Relaxed structures: MoRu5Si4

In MoRu5Si4, every Mo atom was replaced by Nb, Ta or W. Each began in the structure of MoRu5Si4, and the atoms and the lattice relaxed within its symmetry.

MoRu5Si4 (P4/mmm), relaxed in AM05 (VASP):
{"group": "P4/mmm", "cell": {"a": 2.875, "c": 15.273}, "sites": [["Mo", "1a", 0, 0, 0], ["Ru", "1d", 0.5, 0.5, 0.5], ["Ru", "2h", 0.5, 0.5, 0.1209], ["Ru", "2h", 0.5, 0.5, 0.3102], ["Si", "2g", 0, 0, 0.2093], ["Si", "2g", 0, 0, 0.4035]]}

MoRu5Si4 (P4/mmm), relaxed in BEEF-vdW (VASP):
{"group": "P4/mmm", "cell": {"a": 2.91, "c": 15.474}, "sites": [["Mo", "1a", 0, 0, 0], ["Ru", "1d", 0.5, 0.5, 0.5], ["Ru", "2h", 0.5, 0.5, 0.1216], ["Ru", "2h", 0.5, 0.5, 0.3107], ["Si", "2g", 0, 0, 0.2096], ["Si", "2g", 0, 0, 0.4035]]}

MoRu5Si4 (P4/mmm), relaxed in optB88-vdW (CP2K):
{"group": "P4/mmm", "cell": {"a": 2.919, "c": 15.496}, "sites": [["Mo", "1a", 0, 0, 0], ["Ru", "1d", 0.5, 0.5, 0.5], ["Ru", "2h", 0.5, 0.5, 0.1208], ["Ru", "2h", 0.5, 0.5, 0.3103], ["Si", "2g", 0, 0, 0.2088], ["Si", "2g", 0, 0, 0.4033]]}

NbRu5Si4 (P4/mmm), relaxed in BEEF-vdW (VASP):
{"group": "P4/mmm", "cell": {"a": 2.932, "c": 15.492}, "sites": [["Nb", "1a", 0, 0, 0], ["Ru", "1d", 0.5, 0.5, 0.5], ["Ru", "2h", 0.5, 0.5, 0.1242], ["Ru", "2h", 0.5, 0.5, 0.3119], ["Si", "2g", 0, 0, 0.2105], ["Si", "2g", 0, 0, 0.404]]}

NbRu5Si4 (P4/mmm), relaxed in optB88-vdW (CP2K):
{"group": "P4/mmm", "cell": {"a": 2.942, "c": 15.512}, "sites": [["Nb", "1a", 0, 0, 0], ["Ru", "1d", 0.5, 0.5, 0.5], ["Ru", "2h", 0.5, 0.5, 0.1232], ["Ru", "2h", 0.5, 0.5, 0.3114], ["Si", "2g", 0, 0, 0.2094], ["Si", "2g", 0, 0, 0.4037]]}

TaRu5Si4 (P4/mmm), relaxed in BEEF-vdW (VASP):
{"group": "P4/mmm", "cell": {"a": 2.932, "c": 15.493}, "sites": [["Ru", "1d", 0.5, 0.5, 0.5], ["Ru", "2h", 0.5, 0.5, 0.1238], ["Ru", "2h", 0.5, 0.5, 0.3118], ["Si", "2g", 0, 0, 0.2106], ["Si", "2g", 0, 0, 0.404], ["Ta", "1a", 0, 0, 0]]}

TaRu5Si4 (P4/mmm), relaxed in optB88-vdW (CP2K):
{"group": "P4/mmm", "cell": {"a": 2.943, "c": 15.493}, "sites": [["Ru", "1d", 0.5, 0.5, 0.5], ["Ru", "2h", 0.5, 0.5, 0.1223], ["Ru", "2h", 0.5, 0.5, 0.3111], ["Si", "2g", 0, 0, 0.2094], ["Si", "2g", 0, 0, 0.4036], ["Ta", "1a", 0, 0, 0]]}

WRu5Si4 (P4/mmm), relaxed in AM05 (VASP):
{"group": "P4/mmm", "cell": {"a": 2.873, "c": 15.327}, "sites": [["Ru", "1d", 0.5, 0.5, 0.5], ["Ru", "2h", 0.5, 0.5, 0.1218], ["Ru", "2h", 0.5, 0.5, 0.3109], ["Si", "2g", 0, 0, 0.2103], ["Si", "2g", 0, 0, 0.4038], ["W", "1a", 0, 0, 0]]}

WRu5Si4 (P4/mmm), relaxed in optB88-vdW (CP2K):
{"group": "P4/mmm", "cell": {"a": 2.916, "c": 15.543}, "sites": [["Ru", "1d", 0.5, 0.5, 0.5], ["Ru", "2h", 0.5, 0.5, 0.1211], ["Ru", "2h", 0.5, 0.5, 0.3107], ["Si", "2g", 0, 0, 0.2097], ["Si", "2g", 0, 0, 0.4036], ["W", "1a", 0, 0, 0]]}
